Relaxed structures: ZnSiN2

In strained ZnSiN2, one Si atom in 7 was replaced by Al or Ga. All runs used one cell of 28 atoms, in which the atoms and the lattice normal to the strained plane relaxed.

ZnSiN2 (R3m), under -1.6% of biaxial strain in the (0001) plane (on the ordered crystal's own axes), relaxed in PBE (VASP):
{"group": "R3m", "cell": {"a": 3.04, "c": 15.802}, "sites": [["N", "3a", 0, 0, 0.112], ["N", "3a", 0, 0, 0.6326], ["Si", "3a", 0, 0, 0.0074], ["Zn", "3a", 0, 0, 0.4981]]}

Al substituting for Si in ZnSiN2 (R3m), under -1.6% of biaxial strain in the (0001) plane (on the ordered crystal's own axes), 1 in 7, relaxed in PBE (VASP):
{"group": "R3", "cell": {"a": 8.042, "c": 15.847}, "sites": [["Al", "3a", 0, 0, 0.9943], ["N", "3a", 0, 0, 0.3671], ["N", "3a", 0, 0, 0.8809], ["N", "9b", 0.0482, 0.8106, 0.5553], ["N", "9b", 0.0507, 0.7975, 0.0355], ["N", "9b", 0.1392, 0.4286, 0.3665], ["N", "9b", 0.144, 0.4299, 0.8879], ["Si", "9b", 0.0439, 0.8064, 0.6609], ["Si", "9b", 0.1454, 0.4288, 0.9936], ["Zn", "3a", 0, 0, 0.5016], ["Zn", "9b", 0.0481, 0.8079, 0.1678], ["Zn", "9b", 0.1417, 0.4277, 0.5014]]}

Ga substituting for Si in ZnSiN2 (R3m), under -1.6% of biaxial strain in the (0001) plane (on the ordered crystal's own axes), 1 in 7, relaxed in PBE (VASP):
{"group": "R3", "cell": {"a": 8.042, "c": 15.896}, "sites": [["Ga", "3a", 0, 0, 0.9911], ["N", "3a", 0, 0, 0.3674], ["N", "3a", 0, 0, 0.8746], ["N", "9b", 0.0485, 0.8107, 0.556], ["N", "9b", 0.052, 0.7927, 0.0369], ["N", "9b", 0.1383, 0.4286, 0.3665], ["N", "9b", 0.1443, 0.43, 0.8884], ["Si", "9b", 0.043, 0.8063, 0.6613], ["Si", "9b", 0.1458, 0.4298, 0.9939], ["Zn", "3a", 0, 0, 0.5021], ["Zn", "9b", 0.0481, 0.8076, 0.1682], ["Zn", "9b", 0.1384, 0.4236, 0.5004]]}
